Crystal record: Fe6AlGa (P4/mmm)

This crystal was built from Fe3Ga (Fm-3m) by making a 1 + 1 superlattice of Ga and Al (110) planes.

We optimised the atoms and lattice with plane-wave PBEsol in our DFT code, keeping the symmetry. We then ran the hybrid HSE06 (our DFT code) and r2SCAN (VASP) on the result. For comparison we relaxed it with the machine-learned potential PET-OMat-S.

Computing times, on virtual CPUs of a shared AMD EPYC server
Method | k-points | One run
PBEsol (our DFT code) | 9×9×6 | 64 s on 1 CPU
r2SCAN (VASP) | 9×9×6 | not given
TASK (VASP) | 9×9×6 | not given
HSE06 (our DFT code) | 9×9×6 | 3.2 min on 12 CPUs
PET-OMat-S | n/a | under 1 s on 1 CPU
PBEsol+DMFT (w2dynamics) | 8×8×6 | not given
One run is the wall time to compute the 8-atom cell from scratch, at fixed geometry with those k-points, plus any analysis of its bands, orbitals and charges, which differs between methods. DMFT's k-points and times are for primitive cells, which can have fewer atoms, and one run covers its bands and all the iterations of its loop.

HSE06 tends to make a metal's bands too wide and its moments too large, so a GGA is often nearer to measurement. The density of states is a broadened average over interpolated bands, and can be 20% or more from the value at the Fermi level itself. Bulk Fe6AlGa (1 + 1 superlattice) was computed with parallel spins. At its relaxed geometry under PBEsol, one antiparallel start ends about 40 meV per magnetic atom higher, and no other order was tried. The k-mesh alone can make changes of about 3% in the density of states, so its trend here is hardly resolved. A review of the runs doubts the formation energy from HSE06 (our DFT code), as the result may owe much to the strain of another method's geometry.

Tetragonal, P4/mmm (No. 123), with a = 4.002 Å, c = 5.674 Å
Fe 1a (0, 0, 0), 1d (1/2, 1/2, 1/2), 4i (0, 1/2, 0.250)
Al 1b (0, 0, 1/2)
Ga 1c (1/2, 1/2, 0)

Property | Method and value
Formation energy (eV/atom) | PBEsol gives −0.156, PET-OMat-S gives −0.136
Spin moment per atom (μB) | PBEsol gives 1.46, HSE06 gives 2.02, r2SCAN gives 1.76
Volume per atom (Å³) | PBEsol gives 11.36, PET-OMat-S gives 11.82
Bulk modulus (GPa) | PET-OMat-S gives 120
Density of states within 0.4 eV of E_F (states/eV per atom) | PBEsol gives 0.99, HSE06 gives 0.41, r2SCAN gives 0.73

It has no band gap in PBEsol, and the states at the Fermi level are mainly Fe d. It has none in HSE06 either. Dynamical mean-field theory (PBEsol+DMFT in w2dynamics; U = 6.6 eV and J = 0.82 eV on Fe d) describes the paramagnet at 600 K. Such results depend on U and J. The paramagnet is a bad metal, in which d electrons of Fe scatter too strongly to form quasiparticles, so it has no mass enhancement. It has unscreened d moments of up to 2.3 μB.

At 0 K, PET-OMat-S finds no imaginary vibration in a supercell of 64 atoms.